Relaxed structures: YP

One point defect at a time was put into YP: Y interstitial; H interstitial. The perfect cell has 32 atoms. Its lattice was held, and the atoms relaxed.

A neutral Y interstitial in YP (Fm-3m), 32-atom cell, relaxed in r2SCAN (VASP):
{"group": "I-43m", "cell": {"a": 11.364}, "sites": [["P", "8c", 0.1284, 0.1284, 0.8716], ["P", "24g", 0.119, 0.3725, 0.6275], ["Y", "2a", 0, 0, 0], ["Y", "8c", 0.1468, 0.1468, 0.1468], ["Y", "24g", 0.1218, 0.1218, 0.625]]}

A neutral Y interstitial in YP (Fm-3m), 32-atom cell, relaxed in PBEsol (Quantum ESPRESSO):
{"group": "I-43m", "cell": {"a": 11.203}, "sites": [["P", "8c", 0.1291, 0.1291, 0.8709], ["P", "24g", 0.1186, 0.3723, 0.6277], ["Y", "2a", 0, 0, 0], ["Y", "8c", 0.1459, 0.1459, 0.1459], ["Y", "24g", 0.1217, 0.1217, 0.6252]]}

A neutral H interstitial in YP (Fm-3m), 32-atom cell, relaxed in r2SCAN (VASP):
{"group": "R3m", "cell": {"a": 16.071, "c": 9.841}, "sites": [["H", "3a", 0, 0, 0.1068], ["P", "3a", 0, 0, 0.2555], ["P", "9b", 0, 0.5, 0.2488], ["P", "9b", 0.083, 0.1659, 0.9167], ["P", "9b", 0.1659, 0.0829, 0.5797], ["P", "18c", 0.0828, 0.4161, 0.9151], ["Y", "3a", 0, 0, 0.7479], ["Y", "9b", 0.0001, 0.5, 0.7486], ["Y", "9b", 0.0856, 0.1711, 0.4164], ["Y", "9b", 0.1717, 0.0859, 0.0806], ["Y", "18c", 0.084, 0.4172, 0.4151]]}

A neutral H interstitial in YP (Fm-3m), 32-atom cell, relaxed in PBEsol (Quantum ESPRESSO):
{"group": "R3m", "cell": {"a": 15.844, "c": 9.702}, "sites": [["H", "3a", 0, 0, 0.0993], ["P", "3a", 0, 0, 0.2548], ["P", "9b", 0.0001, 0.5, 0.249], ["P", "9b", 0.083, 0.1659, 0.9169], ["P", "9b", 0.1659, 0.0829, 0.5799], ["P", "18c", 0.0827, 0.416, 0.9154], ["Y", "3a", 0, 0, 0.7482], ["Y", "9b", 0.0001, 0.5001, 0.7489], ["Y", "9b", 0.0852, 0.1705, 0.4161], ["Y", "9b", 0.1709, 0.0855, 0.0815], ["Y", "18c", 0.0841, 0.4172, 0.4154]]}
